Relaxed structures: MnFe4PdNi2

In MnFe4PdNi2, every Ni atom was replaced by Co or Pt. Each began in the structure of MnFe4PdNi2, and the atoms and the lattice relaxed within its symmetry.

MnFe4PdNi2 (Pmmm), spin-polarized, relaxed in PBEsol (VASP):
{"group": "Pmmm", "cell": {"a": 3.694, "b": 5.047, "c": 5.064}, "sites": [["Fe", "4u", 0, 0.247, 0.2377], ["Mn", "1d", 0.5, 0, 0.5], ["Ni", "1b", 0.5, 0, 0], ["Ni", "1f", 0.5, 0.5, 0], ["Pd", "1h", 0.5, 0.5, 0.5]]}

MnFe4PdPt2 (Pmmm), held on the lattice of MnFe4PdNi2, spin-polarized, relaxed in PBEsol (VASP) (doubtful):
{"group": "Pmmm", "cell": {"a": 3.694, "b": 5.047, "c": 5.064}, "sites": [["Fe", "4u", 0, 0.2409, 0.2594], ["Mn", "1d", 0.5, 0, 0.5], ["Pd", "1h", 0.5, 0.5, 0.5], ["Pt", "1b", 0.5, 0, 0], ["Pt", "1f", 0.5, 0.5, 0]]}
